Relaxed structures: Ag4Al5

One point defect at a time was put into Ag4Al5: Al vacancy (next to 6 Ag and 6 Al); Ag vacancy (next to 4 Ag and 8 Al). The perfect cell has 27 atoms. Its lattice was held, and the atoms relaxed.

Ag4Al5 (C2/m), relaxed in r2SCAN (VASP):
{"group": "C2/m", "cell": {"a": 9.105, "b": 3.121, "c": 11.222, "beta": 111.08}, "sites": [["Ag", "4i", 0.1063, 0, 0.4353], ["Ag", "4i", 0.215, 0, 0.8808], ["Al", "2a", 0, 0, 0], ["Al", "4i", 0.0584, 0.5, 0.2209], ["Al", "4i", 0.1633, 0.5, 0.6592]]}

A neutral Al vacancy (next to 6 Ag and 6 Al) in Ag4Al5 (C2/m), 27-atom cell, relaxed in r2SCAN (VASP):
{"group": "C2/m", "cell": {"a": 9.105, "b": 9.363, "c": 11.222, "beta": 111.08}, "sites": [["Ag", "4i", 0.1125, 0, 0.4407], ["Ag", "4i", 0.2186, 0, 0.8839], ["Ag", "8j", 0.1031, 0.3292, 0.4309], ["Ag", "8j", 0.2115, 0.3276, 0.8798], ["Al", "4g", 0, 0.3301, 0], ["Al", "4i", 0.057, 0.5, 0.2197], ["Al", "4i", 0.1633, 0.5, 0.6601], ["Al", "8j", 0.0565, 0.1558, 0.214], ["Al", "8j", 0.164, 0.1658, 0.6607]]}

A neutral Al vacancy (next to 6 Ag and 6 Al) in Ag4Al5 (C2/m), 27-atom cell, relaxed in PBEsol (VASP):
{"group": "C2/m", "cell": {"a": 9.056, "b": 9.377, "c": 11.152, "beta": 111.12}, "sites": [["Ag", "4i", 0.1133, 0, 0.4411], ["Ag", "4i", 0.2215, 0, 0.8855], ["Ag", "8j", 0.1036, 0.3278, 0.4307], ["Ag", "8j", 0.2122, 0.3286, 0.8798], ["Al", "4g", 0, 0.3287, 0], ["Al", "4i", 0.056, 0.5, 0.2201], ["Al", "4i", 0.1598, 0.5, 0.6559], ["Al", "8j", 0.0543, 0.1533, 0.2121], ["Al", "8j", 0.1629, 0.1662, 0.6597]]}

A neutral Ag vacancy (next to 4 Ag and 8 Al) in Ag4Al5 (C2/m), 27-atom cell, relaxed in r2SCAN (VASP):
26
Lattice="-4.5525 -4.6816 0.0414 -4.5525 4.6816 0.0414 3.9416 0 -10.5074" pbc="T T T"
Ag -3.035 -1.554 -9.23
Ag 1.557 0 -9.243
Ag -3.035 1.554 -9.23
Al -0.943 -3.109 -8.156
Al -0.954 0 -8.193
Al -0.943 3.109 -8.156
Al -3.442 -3.131 -6.872
Al -3.436 0 -6.883
Al -3.442 3.131 -6.872
Ag -1.359 -1.546 -5.891
Ag -5.919 0 -5.879
Ag -1.359 1.546 -5.891
Ag -3.827 -1.582 -4.548
Ag 0.759 0 -4.516
Ag -3.827 1.582 -4.548
Al -1.781 0 -3.545
Al -6.27 -1.555 -3.449
Al -6.27 1.555 -3.449
Al -4.291 0 -2.266
Al -4.192 -3.176 -2.235
Al -4.192 3.176 -2.235
Ag -2.134 -1.596 -1.235
Ag -2.134 1.596 -1.235
Al -4.555 -1.561 0.007
Al -4.555 1.561 0.007
Al -9.034 0 0.074

A neutral Ag vacancy (next to 4 Ag and 8 Al) in Ag4Al5 (C2/m), 27-atom cell, relaxed in PBEsol (VASP):
26
Lattice="-4.5278 -4.6883 0.0418 -4.5278 4.6883 0.0418 3.9217 0 -10.4399" pbc="T T T"
Ag -3.03 -1.56 -9.173
Ag 1.54 0 -9.185
Ag -3.03 1.56 -9.173
Al -0.95 -3.107 -8.1
Al -0.96 0 -8.132
Al -0.95 3.107 -8.1
Al -3.412 -3.135 -6.803
Al -3.411 0 -6.818
Al -3.412 3.135 -6.803
Ag -1.344 -1.543 -5.848
Ag -5.878 0 -5.835
Ag -1.344 1.543 -5.848
Ag -3.81 -1.584 -4.52
Ag 0.752 0 -4.49
Ag -3.81 1.584 -4.52
Al -1.713 -3.12 -3.496
Al -1.774 0 -3.536
Al -1.713 3.12 -3.496
Al -4.266 0 -2.262
Al -4.146 -3.187 -2.216
Al -4.146 3.187 -2.216
Ag -2.111 -1.591 -1.224
Ag -2.111 1.591 -1.224
Al -4.54 -1.547 0.001
Al -4.54 1.547 0.001
Al -8.979 0 0.08
